Computed properties of Mg2Cd2ZnHgO6 (Cm)

This crystal was built from MgCdZnO3 (Cm; itself made from ZnO by substitution) by replacing 50% of the Zn by Hg in an ordered pattern.

The geometry is from r2SCAN (VASP, 520 eV cutoff) under symmetry constraints. Single-point runs followed with the hybrid HSE06@PBE (GPAW). Values from PBEsol (VASP) follow a separate relaxation.

Computing times, on virtual CPUs of a shared Intel Xeon server
Method | k-points | One run
r2SCAN (VASP) | 7×4×7 | not given
r2SCAN (GPAW) | 7×4×7 | 17 min on 8 CPUs
PBEsol (VASP) | 7×4×7 | not given
r2SCAN+rVV10 (VASP) | 7×4×7 | not given
HSE06@PBE (GPAW) | 4×2×4 | 12 min on 6 CPUs
One run is the wall time to compute the 12-atom cell from scratch, at fixed geometry with those k-points, plus any analysis of its bands, orbitals and charges, which differs between methods.

Spin-orbit coupling is left out of the properties listed below, though the crystal holds Hg.

The crystal is monoclinic (Cm). Its primitive cell in fractional coordinates:
a, b, c = 3.375, 7.035, 7.508 Å; α, β, γ = 103.73°, 102.99°, 90°
O 0.5878 0.0647 0.1756
O 0.2611 0.9057 0.5222
O 0.9393 0.6948 0.8786
O 0.5836 0.5128 0.1671
O 0.2397 0.3476 0.4793
O 0.9061 0.2333 0.8122
Mg 0.6667 0.3287 0.3334
Mg 0.3318 0.1833 0.6636
Hg 0.3298 0.6542 0.6596
Zn 0.005 0.4847 0.01
Cd 0.9902 0.0129 0.9804
Cd 0.6589 0.8274 0.3179

Mg has 4 O at 1.93 to 1.99 Å; Zn has 4 O at 1.95 to 2.02 Å; Cd has 4 O at 2.17 to 2.23 Å.

Band gap (eV): r2SCAN gives 0.55, HSE06@PBE gives 1.47, PBEsol gives 0.15
Formation energy (eV/atom): r2SCAN gives −1.653, PBEsol gives −1.504
Volume per atom (Å³): r2SCAN gives 14.04, PBEsol gives 14.00
Harmonic-mean electron mass (m_e): r2SCAN gives 0.178

In r2SCAN the gap is direct; the valence edge is mainly O p.

At 0 K, the machine-learned potential SevenNet-0+D3(BJ) finds no imaginary vibration in a supercell of 48 atoms. Its r2SCAN energy of mixing from MgCdZnO3 and MgCdHgO3 in the Cm structure is +5 meV/atom.